Relaxed structures: Co2Ni9As

Biaxial strain was applied to Co2Ni9As in the (001) plane. Positive strain is tensile. Indices refer to the conventional cell of the ordered crystal (P4/mmm). The atoms and the rest of the lattice relaxed, so that the only stress is the imposed one.

Co2Ni9As (P4/mmm), -0.8% biaxial strain in the (001) plane, spin-polarized, relaxed in PBEsol (VASP):
{"group": "P4/mmm", "cell": {"a": 3.459, "c": 10.589}, "sites": [["As", "1a", 0, 0, 0], ["Co", "2g", 0, 0, 0.3366], ["Ni", "1c", 0.5, 0.5, 0], ["Ni", "2e", 0, 0.5, 0.5], ["Ni", "2h", 0.5, 0.5, 0.336], ["Ni", "4i", 0, 0.5, 0.1725]]}

Co2Ni9As (P4/mmm), -1.6% biaxial strain in the (001) plane, spin-polarized, relaxed in PBEsol (VASP):
{"group": "P4/mmm", "cell": {"a": 3.431, "c": 10.684}, "sites": [["As", "1a", 0, 0, 0], ["Co", "2g", 0, 0, 0.3366], ["Ni", "1c", 0.5, 0.5, 0], ["Ni", "2e", 0, 0.5, 0.5], ["Ni", "2h", 0.5, 0.5, 0.336], ["Ni", "4i", 0, 0.5, 0.1726]]}

Co2Ni9As (P4/mmm), -2.4% biaxial strain in the (001) plane, spin-polarized, relaxed in PBEsol (VASP):
{"group": "P4/mmm", "cell": {"a": 3.403, "c": 10.78}, "sites": [["As", "1a", 0, 0, 0], ["Co", "2g", 0, 0, 0.3365], ["Ni", "1c", 0.5, 0.5, 0], ["Ni", "2e", 0, 0.5, 0.5], ["Ni", "2h", 0.5, 0.5, 0.3359], ["Ni", "4i", 0, 0.5, 0.1728]]}

Co2Ni9As (P4/mmm), -2.4% biaxial strain in the (001) plane, other dimensions held, spin-polarized, relaxed in PBEsol (VASP):
{"group": "P4/mmm", "cell": {"a": 3.403, "c": 10.491}, "sites": [["As", "1a", 0, 0, 0], ["Co", "2g", 0, 0, 0.3365], ["Ni", "1c", 0.5, 0.5, 0], ["Ni", "2e", 0, 0.5, 0.5], ["Ni", "2h", 0.5, 0.5, 0.3358], ["Ni", "4i", 0, 0.5, 0.1721]]}
